Crystal record: Y3In2AlGa2N8 (Cm)

Y3In2AlGa2N8 was derived from Y3In2Al3N8 (Cm; itself made from Y3ScN4 by substitution) by replacing 66.7% of the Al by Ga in an ordered pattern.

We optimised the atoms and lattice with plane-wave PBEsol, keeping the symmetry.

Computing times, on virtual CPUs of a shared Intel Xeon (Granite Rapids) server
Method | k-points | One run
PBEsol | 7×4×7 | 3.9 min on 1 CPU
One run is the wall time to compute the 16-atom cell from scratch, at fixed geometry with those k-points, plus any analysis of its bands, orbitals and charges, which differs between methods.

The crystal is monoclinic (Cm). Its primitive cell in POSCAR format:
Y3In2AlGa2N8
1.0
0 3.2321 0
-0.566 0 5.6378
10.5919 -1.616 -0.1371
N Ga Al Y In
8 2 1 3 2
Direct
0.5507 0.2038 0.1014
0.1866 0.0495 0.3731
0.926 0.3187 0.8521
0.3199 0.447 0.6397
0.0702 0.7267 0.1403
0.6882 0.5583 0.3765
0.4313 0.7865 0.8625
0.8232 0.9402 0.6463
0.374 0.1462 0.748
0.6316 0.8403 0.2632
0.8773 0.6252 0.7547
0.7537 0.2482 0.5075
0.1189 0.3572 0.2379
0.2568 0.7508 0.5136
0.9962 0.9959 0.9924
0.4954 0.5058 0.9907

Y has 6 N at 2.27 to 2.44 Å; Al has 6 N at 2.12 to 2.23 Å; In has 6 N at 2.18 to 2.50 Å.

At 0 K, PBEsol finds no imaginary vibration at the zone centre.

Band gap (eV): PBEsol gives 1.32
Formation energy (eV/atom): PBEsol gives −0.734
Volume per atom (Å³): PBEsol gives 12.05

In PBEsol the gap is indirect; the valence edge is mainly N p.